Monoclinic Li3AlGa2O6 from first principles

Li3AlGa2O6 was modelled from LiAlO2 (R-3m) by replacing 66.7% of the Al by Ga in an ordered pattern.

PBE: plane-wave DFT (our DFT code), gave the structure
PBE0@PBE: hybrid DFT (GPAW), at the PBE geometry
MACE-MPA-0: machine-learned potential, relaxed for itself

Computing times, on virtual CPUs of a shared Intel Xeon (Granite Rapids) server
Method | k-points | One run
PBE (our DFT code) | 6×6×5 | 67 s on 1 CPU
PBE0@PBE (GPAW) | 3×3×3 | not given
MACE-MPA-0 | n/a | under 1 s on 1 CPU
One run is the wall time to compute the 12-atom cell from scratch, at fixed geometry with those k-points, plus any analysis of its bands, orbitals and charges, which differs between methods.

The crystal is monoclinic (C2/m). Its primitive cell in fractional coordinates:
a, b, c = 5.037, 5.037, 5.129 Å; α, β, γ = 99.42°, 80.58°, 60°
Li 0.998 0.998 0
Li 0.3333 0.3333 0
Li 0.6686 0.6686 0
O 0.2295 0.7596 0.278
O 0.5847 0.082 0.2795
O 0.9071 0.4371 0.278
O 0.082 0.5847 0.7205
O 0.4371 0.9071 0.722
O 0.7596 0.2295 0.722
Ga 0.1666 0.1666 0.5
Ga 0.5001 0.5001 0.5
Al 0.8333 0.8333 0.5

Li has 6 O at 2.12 to 2.21 Å; Al has 6 O at 1.94 to 1.95 Å; Ga has 6 O at 2.02 Å.

Band gap (eV): PBE gives 4.26, PBE0@PBE gives 6.70
Formation energy (eV/atom): PBE gives −2.193, MACE-MPA-0 gives −2.353
Volume per atom (Å³): PBE gives 8.87, MACE-MPA-0 gives 8.83
Bulk modulus (GPa): PBE gives 129, MACE-MPA-0 gives 138
Harmonic-mean electron mass (m_e): PBE gives 0.440
Harmonic-mean hole mass (m_e): PBE gives 1.71

In PBE the gap is indirect; the valence edge is mainly O p; the conduction edge is mainly O s, Li s and Ga s.

At 0 K, PBE finds no imaginary vibration at the zone centre. Its PBE energy of mixing from LiAlO2 and LiGaO2 in the R-3m structure is +7 meV/atom.